Relaxed structures: MgCd2Zn3O6

In MgCd2Zn3O6, a fraction x of the Zn atoms was replaced by Co. Every composition used one cell of 12 atoms with 3 of these sites, and the atoms and the lattice relaxed.

MgCd2Zn3O6 (Cm), relaxed in PBE (Quantum ESPRESSO):
{"group": "Cm", "cell": {"a": 12.303, "b": 3.388, "c": 8.148, "beta": 104.16}, "sites": [["Cd", "2a", 0.1129, 0, 0.2198], ["Cd", "2a", 0.3823, 0, 0.2737], ["Mg", "2a", 0.0596, 0, 0.6203], ["O", "2a", 0.094, 0.5, 0.0413], ["O", "2a", 0.1481, 0.5, 0.6831], ["O", "2a", 0.262, 0, 0.4381], ["O", "2a", 0.3144, 0, 0.9935], ["O", "2a", 0.4311, 0.5, 0.738], ["O", "2a", 0.4904, 0.5, 0.3748], ["Zn", "2a", 0.2222, 0.5, 0.9285], ["Zn", "2a", 0.279, 0.5, 0.5737], ["Zn", "2a", 0.4433, 0, 0.8757]]}
